Relaxed structures: TaSe2

In TaSe2, one Ta atom in 12 (site 1 of 2) was replaced by Li or Al. All runs used one cell of 36 atoms, in which the atoms and the lattice relaxed.

Li substituting for Ta (site 1 of 2) in TaSe2 (P63/mmc), 1 in 12, relaxed in r2SCAN+D3(BJ) (our DFT code):
{"group": "P-31m", "cell": {"a": 6.037, "c": 25.038}, "sites": [["Li", "1a", 0, 0, 0], ["Se", "6k", 0, 0.3332, 0.8168], ["Se", "6k", 0, 0.3333, 0.4349], ["Se", "6k", 0, 0.3335, 0.6853], ["Se", "6k", 0, 0.34, 0.0632], ["Ta", "1b", 0, 0, 0.5], ["Ta", "2c", "1/3", "2/3", 0], ["Ta", "2d", "1/3", "2/3", 0.5], ["Ta", "2e", 0, 0, 0.2488], ["Ta", "4h", "1/3", "2/3", 0.2486]]}

Li substituting for Ta (site 1 of 2) in TaSe2 (P63/mmc), 1 in 12, relaxed in rVV10 (our DFT code):
{"group": "P-31m", "cell": {"a": 6.125, "c": 25.188}, "sites": [["Li", "1a", 0, 0, 0], ["Se", "6k", 0, 0.3332, 0.8178], ["Se", "6k", 0, 0.3333, 0.4339], ["Se", "6k", 0, 0.3335, 0.6845], ["Se", "6k", 0, 0.339, 0.0639], ["Ta", "1b", 0, 0, 0.5], ["Ta", "2c", "1/3", "2/3", 0], ["Ta", "2d", "1/3", "2/3", 0.5], ["Ta", "2e", 0, 0, 0.2487], ["Ta", "4h", "1/3", "2/3", 0.2486]]}

Li substituting for Ta (site 1 of 2) in TaSe2 (P63/mmc), 1 in 12, relaxed in SCAN+rVV10 (VASP):
{"group": "P-31m", "cell": {"a": 6.024, "c": 25.238}, "sites": [["Li", "1a", 0, 0, 0], ["Se", "6k", 0, 0.3332, 0.8154], ["Se", "6k", 0, 0.3333, 0.4354], ["Se", "6k", 0, 0.3335, 0.6851], ["Se", "6k", 0, 0.3412, 0.0629], ["Ta", "1b", 0, 0, 0.5], ["Ta", "2c", "1/3", "2/3", 0], ["Ta", "2d", "1/3", "2/3", 0.5], ["Ta", "2e", 0, 0, 0.2496], ["Ta", "4h", "1/3", "2/3", 0.2495]]}

Li substituting for Ta (site 1 of 2) in TaSe2 (P63/mmc), 1 in 12, relaxed in HSE06+D3(BJ) (our DFT code):
{"group": "P-31m", "cell": {"a": 5.93, "c": 23.822}, "sites": [["Li", "1a", 0, 0, 0], ["Se", "6k", 0, 0.3334, 0.431], ["Se", "6k", 0, 0.3334, 0.8204], ["Se", "6k", 0, 0.3335, 0.6819], ["Se", "6k", 0, 0.335, 0.0664], ["Ta", "1b", 0, 0, 0.5], ["Ta", "2c", "1/3", "2/3", 0], ["Ta", "2d", "1/3", "2/3", 0.5], ["Ta", "2e", 0, 0, 0.2487], ["Ta", "4h", "1/3", "2/3", 0.2486]]}

Al substituting for Ta (site 1 of 2) in TaSe2 (P63/mmc), 1 in 12, relaxed in r2SCAN+D3(BJ) (our DFT code) (doubtful):
{"group": "P-31m", "cell": {"a": 6.042, "c": 25.076}, "sites": [["Al", "1a", 0, 0, 0], ["Se", "6k", 0, 0.3277, 0.0625], ["Se", "6k", 0, 0.3332, 0.6846], ["Se", "6k", 0, 0.3333, 0.435], ["Se", "6k", 0, 0.3337, 0.8157], ["Ta", "1b", 0, 0, 0.5], ["Ta", "2c", "1/3", "2/3", 0], ["Ta", "2d", "1/3", "2/3", 0.5], ["Ta", "2e", 0, 0, 0.2497], ["Ta", "4h", "1/3", "2/3", 0.2499]]}

Al substituting for Ta (site 1 of 2) in TaSe2 (P63/mmc), 1 in 12, relaxed in rVV10 (our DFT code):
{"group": "P-31m", "cell": {"a": 6.13, "c": 25.255}, "sites": [["Al", "1a", 0, 0, 0], ["Se", "6k", 0, 0.3281, 0.0633], ["Se", "6k", 0, 0.3331, 0.6839], ["Se", "6k", 0, 0.3333, 0.4342], ["Se", "6k", 0, 0.3338, 0.8166], ["Ta", "1b", 0, 0, 0.5], ["Ta", "2c", "1/3", "2/3", 0], ["Ta", "2d", "1/3", "2/3", 0.5], ["Ta", "2e", 0, 0, 0.2496], ["Ta", "4h", "1/3", "2/3", 0.2498]]}

Al substituting for Ta (site 1 of 2) in TaSe2 (P63/mmc), 1 in 12, relaxed in SCAN+rVV10 (VASP):
{"group": "P-31m", "cell": {"a": 6.026, "c": 25.252}, "sites": [["Al", "1a", 0, 0, 0], ["Se", "6k", 0, 0.3279, 0.0622], ["Se", "6k", 0, 0.3332, 0.6854], ["Se", "6k", 0, 0.3333, 0.4354], ["Se", "6k", 0, 0.3337, 0.8154], ["Ta", "1b", 0, 0, 0.5], ["Ta", "2c", "1/3", "2/3", 0], ["Ta", "2d", "1/3", "2/3", 0.5], ["Ta", "2e", 0, 0, 0.2495], ["Ta", "4h", "1/3", "2/3", 0.2497]]}

Al substituting for Ta (site 1 of 2) in TaSe2 (P63/mmc), 1 in 12, relaxed in HSE06+D3(BJ) (our DFT code):
{"group": "P-31m", "cell": {"a": 5.934, "c": 23.962}, "sites": [["Al", "1a", 0, 0, 0], ["Se", "6k", 0, 0.3278, 0.066], ["Se", "6k", 0, 0.333, 0.6811], ["Se", "6k", 0, 0.3333, 0.4314], ["Se", "6k", 0, 0.334, 0.8185], ["Ta", "1b", 0, 0, 0.5], ["Ta", "2c", "1/3", "2/3", 0], ["Ta", "2d", "1/3", "2/3", 0.5], ["Ta", "2e", 0, 0, 0.25], ["Ta", "4h", "1/3", "2/3", 0.2503]]}
